Cu3RhAl4 (Cmmm)

This crystal was modelled from Ru3RhAl4 (Cmmm; itself made from RuAl by substitution) by replacing Ru by Cu.

How was it computed?
The geometry is from r2SCAN (our DFT code, 500 eV cutoff) under symmetry constraints. Values from PBEsol (our DFT code) and the machine-learned potential PET-OMat-S follow a separate relaxation.

Computing times, on virtual CPUs of a shared Intel Xeon server
Method | k-points | One run
r2SCAN (our DFT code) | 7×7×8 | 83 s on 1 CPU
PBEsol (our DFT code) | 7×7×8 | 62 s on 1 CPU
SCAN (VASP) | 7×7×8 | not given
HSE06 (our DFT code) | 6×6×7 | 76 s on 4 CPUs
HISS (our DFT code) | 6×6×7 | 73 s on 4 CPUs
PET-OMat-S | n/a | under 1 s on 1 CPU
One run is the wall time to compute the 8-atom cell from scratch, at fixed geometry with those k-points, plus any analysis of its bands, orbitals and charges, which differs between methods.

The resistivity is only the part that phonons cause in a perfect, ordered crystal, by the Boltzmann equation with harmonic phonons and no thermal expansion. In tests, half of 74 compounds measured 1.1 to 2 times r2SCAN's value, or 1.2 to 2.1 times PBEsol's, in part from their defects. A quarter measured more, carbides often several times as much, and a few about a third less than was computed. The mean over directions is the inverse of the mean conductivity, and is near a polycrystal's value. The density of states is a broadened average over interpolated bands, and can be 20% or more from the value at the Fermi level itself.

Where are the atoms?
Orthorhombic, Cmmm (No. 65), with a = 5.976 Å, b = 8.353 Å, c = 4.160 Å
Al 4g (0.255, 0, 0), 4f (1/4, 1/4, 1/2)
Cu 4i (0, 0.247, 0), 2c (0, 1/2, 1/2)
Rh 2d (0, 0, 1/2)

What does the calculation predict?
Property | Method and value
Formation energy (eV/atom) | r2SCAN gives −0.483, PBEsol gives −0.452, PET-OMat-S gives −0.438
Volume per atom (Å³) | r2SCAN gives 12.98, PBEsol gives 12.93, PET-OMat-S gives 13.32
Resistivity from phonons at 300 K (mean over directions), in μΩ cm | r2SCAN gives 8.87, PBEsol gives 9.69
Bulk modulus (GPa) | PBEsol gives 154, PET-OMat-S gives 134
Density of states at E_F (states/eV per atom) | r2SCAN gives 0.20, PBEsol gives 0.21

It has no band gap in r2SCAN. It has none in HSE06 or HISS either.

What is known of its stability?
At 0 K, r2SCAN finds no imaginary vibration in a supercell of 96 atoms.